Relaxed structures: Pb2SSe

Films of Pb2SSe with (100) faces were cut to different thicknesses. Each has the bulk's composition, and bare surfaces. Indices refer to the conventional cell of the ordered crystal (Pmn21). On the cubic axes of the simpler crystal in which S and Se aren't told apart, (100) is of the type {110}. The in-plane lattice was held at the bulk's, and all atoms relaxed.

The (100) surface of Pb2SSe (Pmn21), 4.3 Å film, relaxed in PBEsol (GPAW):
8
Lattice="12.0126 0 0 0 4.2418 0 0 0 15.1446" pbc="T T F"
Pb 10.605 1.06 6.494
Pb 4.417 1.06 6.664
Se 7.523 1.06 6.65
S 1.48 1.06 6.976
S 10.533 3.181 8.169
Se 4.49 3.181 8.494
Pb 7.596 3.181 8.481
Pb 1.408 3.181 8.651

The (100) surface of Pb2SSe (Pmn21), 6.4 Å film, relaxed in PBEsol (GPAW):
12
Lattice="12.0126 0 0 0 4.2418 0 0 0 17.2892" pbc="T T F"
Pb 4.211 1.057 6.591
Se 7.733 1.063 6.562
S 1.701 1.058 6.704
Pb 10.365 1.063 6.695
Pb 1.449 3.179 8.645
Se 4.523 3.178 8.645
Pb 7.531 3.183 8.645
S 10.531 3.184 8.645
S 1.701 1.058 10.585
Pb 10.365 1.063 10.594
Pb 4.211 1.057 10.698
Se 7.733 1.063 10.728

The (100) surface of Pb2SSe (Pmn21), 8.6 Å film, relaxed in PBEsol (GPAW):
16
Lattice="12.0126 0 0 0 4.2418 0 0 0 19.4337" pbc="T T F"
Se 7.389 1.06 6.501
Pb 10.584 1.06 6.518
Pb 4.402 1.061 6.594
S 1.369 1.06 6.918
S 10.406 3.181 8.222
Pb 7.505 3.181 8.381
Se 4.385 3.181 8.46
Pb 1.377 3.181 8.647
Pb 10.636 1.06 10.787
Se 7.628 1.061 10.973
Pb 4.508 1.06 11.053
S 1.606 1.06 11.212
S 10.644 3.181 12.515
Pb 7.61 3.181 12.84
Pb 1.428 3.181 12.916
Se 4.624 3.181 12.933
